Relaxed structures: Sr5Ga2Bi

In Sr5Ga2Bi, one Ga atom in 8 was replaced by Al, Si or Zn. All runs used one cell of 32 atoms, in which the atoms and the lattice relaxed.

Sr5Ga2Bi (Fmmm), relaxed in PBEsol:
{"group": "Fmmm", "cell": {"a": 11.933, "b": 11.943, "c": 15.526}, "sites": [["Bi", "8f", 0.25, 0.25, 0.25], ["Ga", "8g", 0.1099, 0, 0], ["Ga", "8h", 0, 0.1097, 0.5], ["Sr", "8e", 0.25, 0.25, 0], ["Sr", "16m", 0, 0.1732, 0.1397], ["Sr", "16n", 0.1733, 0, 0.3601]]}

Al substituting for Ga in Sr5Ga2Bi (Fmmm), 1 in 8, relaxed in PBEsol:
{"group": "Cmm2", "cell": {"a": 11.959, "b": 15.538, "c": 11.967}, "sites": [["Al", "2b", 0, 0.5, 0.8589], ["Bi", "4c", 0.25, 0.25, 0.4999], ["Bi", "4c", 0.25, 0.25, 0.9999], ["Ga", "2a", 0, 0, 0.1403], ["Ga", "2a", 0, 0, 0.3594], ["Ga", "2b", 0, 0.5, 0.6399], ["Ga", "4d", 0.1096, 0, 0.7495], ["Ga", "4d", 0.11, 0.5, 0.2504], ["Sr", "4d", 0.2485, 0, 0.0015], ["Sr", "4d", 0.2497, 0.5, 0.4994], ["Sr", "4e", 0, 0.1393, 0.576], ["Sr", "4e", 0, 0.1401, 0.9225], ["Sr", "4e", 0, 0.359, 0.0798], ["Sr", "4e", 0, 0.3604, 0.4233], ["Sr", "8f", 0.173, 0.1402, 0.2502], ["Sr", "8f", 0.1755, 0.3595, 0.7491]]}

Al substituting for Ga in Sr5Ga2Bi (Fmmm), 1 in 8, relaxed in HSE06:
{"group": "Cmm2", "cell": {"a": 12.103, "b": 15.976, "c": 12.121}, "sites": [["Al", "2b", 0, 0.5, 0.8573], ["Bi", "4c", 0.25, 0.25, 0.5006], ["Bi", "4c", 0.25, 0.25, 0.9995], ["Ga", "2a", 0, 0, 0.1415], ["Ga", "2a", 0, 0, 0.3586], ["Ga", "2b", 0, 0.5, 0.6409], ["Ga", "4d", 0.1089, 0, 0.7496], ["Ga", "4d", 0.1096, 0.5, 0.2502], ["Sr", "4d", 0.2486, 0, 0.0018], ["Sr", "4d", 0.25, 0, 0.499], ["Sr", "4e", 0, 0.1386, 0.5757], ["Sr", "4e", 0, 0.1391, 0.9235], ["Sr", "4e", 0, 0.36, 0.0788], ["Sr", "4e", 0, 0.3614, 0.4235], ["Sr", "8f", 0.1736, 0.1396, 0.2502], ["Sr", "8f", 0.1765, 0.3607, 0.7493]]}

Si substituting for Ga in Sr5Ga2Bi (Fmmm), 1 in 8, relaxed in PBEsol:
{"group": "Cmm2", "cell": {"a": 11.914, "b": 15.495, "c": 11.902}, "sites": [["Bi", "4c", 0.25, 0.25, 0.4985], ["Bi", "4c", 0.25, 0.25, 0.9992], ["Ga", "2a", 0, 0, 0.1406], ["Ga", "2a", 0, 0, 0.3604], ["Ga", "2b", 0, 0.5, 0.6402], ["Ga", "4d", 0.1092, 0.5, 0.2497], ["Ga", "4d", 0.1105, 0, 0.7507], ["Si", "2b", 0, 0.5, 0.8634], ["Sr", "4d", 0.2473, 0.5, 0.9979], ["Sr", "4d", 0.2479, 0, 0.5004], ["Sr", "4e", 0, 0.1382, 0.924], ["Sr", "4e", 0, 0.1411, 0.5783], ["Sr", "4e", 0, 0.3608, 0.4261], ["Sr", "4e", 0, 0.361, 0.0723], ["Sr", "8f", 0.1703, 0.3614, 0.7506], ["Sr", "8f", 0.1738, 0.1394, 0.2497]]}

Si substituting for Ga in Sr5Ga2Bi (Fmmm), 1 in 8, relaxed in HSE06:
{"group": "Cmm2", "cell": {"a": 12.061, "b": 15.939, "c": 12.04}, "sites": [["Bi", "4c", 0.25, 0.25, 0.498], ["Bi", "4c", 0.25, 0.25, 0.9986], ["Ga", "2a", 0, 0, 0.1408], ["Ga", "2a", 0, 0, 0.3604], ["Ga", "2b", 0, 0.5, 0.6398], ["Ga", "4d", 0.1085, 0.5, 0.2496], ["Ga", "4d", 0.1087, 0, 0.7512], ["Si", "2b", 0, 0.5, 0.8639], ["Sr", "4d", 0.2458, 0, 0.5002], ["Sr", "4d", 0.2485, 0.5, 0.9985], ["Sr", "4e", 0, 0.1383, 0.9245], ["Sr", "4e", 0, 0.1418, 0.5779], ["Sr", "4e", 0, 0.3623, 0.4274], ["Sr", "4e", 0, 0.3625, 0.0711], ["Sr", "8f", 0.1708, 0.3633, 0.7505], ["Sr", "8f", 0.1734, 0.139, 0.2498]]}

Zn substituting for Ga in Sr5Ga2Bi (Fmmm), 1 in 8, relaxed in PBEsol:
{"group": "Cmm2", "cell": {"a": 11.958, "b": 15.433, "c": 12.006}, "sites": [["Bi", "4c", 0.25, 0.25, 0.5013], ["Bi", "4c", 0.25, 0.25, 0.9991], ["Ga", "2a", 0, 0, 0.1407], ["Ga", "2a", 0, 0, 0.36], ["Ga", "2b", 0, 0.5, 0.6407], ["Ga", "4d", 0.1099, 0, 0.7491], ["Ga", "4d", 0.1124, 0.5, 0.2495], ["Sr", "4d", 0.2457, 0, 0.0046], ["Sr", "4d", 0.2491, 0, 0.4989], ["Sr", "4e", 0, 0.1401, 0.922], ["Sr", "4e", 0, 0.1404, 0.5767], ["Sr", "4e", 0, 0.3612, 0.0805], ["Sr", "4e", 0, 0.3617, 0.4217], ["Sr", "8f", 0.1718, 0.1414, 0.2509], ["Sr", "8f", 0.177, 0.3611, 0.7491], ["Zn", "2b", 0, 0.5, 0.8516]]}

Zn substituting for Ga in Sr5Ga2Bi (Fmmm), 1 in 8, relaxed in HSE06:
{"group": "Cmm2", "cell": {"a": 12.127, "b": 15.802, "c": 12.219}, "sites": [["Bi", "4c", 0.25, 0.25, 0.5034], ["Bi", "4c", 0.25, 0.25, 0.9958], ["Ga", "2a", 0, 0, 0.1423], ["Ga", "2a", 0, 0, 0.3586], ["Ga", "2b", 0, 0.5, 0.643], ["Ga", "4d", 0.1095, 0, 0.7492], ["Ga", "4d", 0.1145, 0.5, 0.2498], ["Sr", "4d", 0.2431, 0, 0.0078], ["Sr", "4d", 0.2468, 0, 0.4961], ["Sr", "4e", 0, 0.1393, 0.9227], ["Sr", "4e", 0, 0.1394, 0.576], ["Sr", "4e", 0, 0.3627, 0.0838], ["Sr", "4e", 0, 0.3639, 0.4213], ["Sr", "8f", 0.1708, 0.1422, 0.2512], ["Sr", "8f", 0.1824, 0.3631, 0.7479], ["Zn", "2b", 0, 0.5, 0.848]]}
